Tetragonal HfTi3Mo2Pt2 from first principles

This crystal was derived from Hf2MoPt (P4/mmm) by replacing 75% of the Hf by Ti in an ordered pattern.

Method
We optimised the atoms and lattice with plane-wave r2SCAN, keeping the symmetry. For comparison we relaxed it with PBEsol and the machine-learned potential MACE-MPA-0.

Computing times, on virtual CPUs of a shared AMD EPYC server
Method | k-points | One run
r2SCAN | 9×9×9 | 92 s on 1 CPU
PBEsol | 9×9×9 | 69 s on 1 CPU
r2SCAN (second run) | 9×9×9 | 62 s on 1 CPU
MACE-MPA-0 | n/a | under 1 s on 1 CPU
One run is the wall time to compute the 8-atom cell from scratch, at fixed geometry with those k-points, plus any analysis of its bands, orbitals and charges, which differs between methods.

The density of states is a broadened average over interpolated bands, and can be 20% or more from the value at the Fermi level itself.

Properties
Property | r2SCAN | PBEsol | MACE-MPA-0
Formation energy (eV/atom) | −0.646 | −0.606 | −0.621
Volume per atom (Å³) | 16.24 | 15.88 | 16.40
Bulk modulus (GPa) | n/a | 196 | 173
Density of states within 0.4 eV of E_F (states/eV per atom) | 0.65 | 0.69 | n/a
Shear modulus (GPa) | n/a | 60 | 60
Debye temperature from elasticity (K) | n/a | 300 | 302

It has no band gap in r2SCAN, and the states at the Fermi level are mainly Ti d and Mo d.

Stability
At 0 K, r2SCAN finds no imaginary vibration at the zone centre. Its r2SCAN energy of mixing from Hf2MoPt and Ti2MoPt in the P4/mmm structure is +17 meV/atom.

Structure
The crystal is tetragonal (I4mm). Its primitive cell in POSCAR format:
HfTi3Mo2Pt2
1.0
-3.2168 3.2168 0
-3.2168 -3.2168 0
3.2168 0 6.2776
Mo Ti Hf Pt
2 3 1 2
Direct
0.0037 0.5037 0.0073
0.5037 0.0037 0.0073
0.1215 0.1215 0.2429
0.6188 0.6188 0.2377
0.3814 0.3814 0.7627
0.8751 0.8751 0.7502
0.248 0.748 0.4959
0.748 0.248 0.4959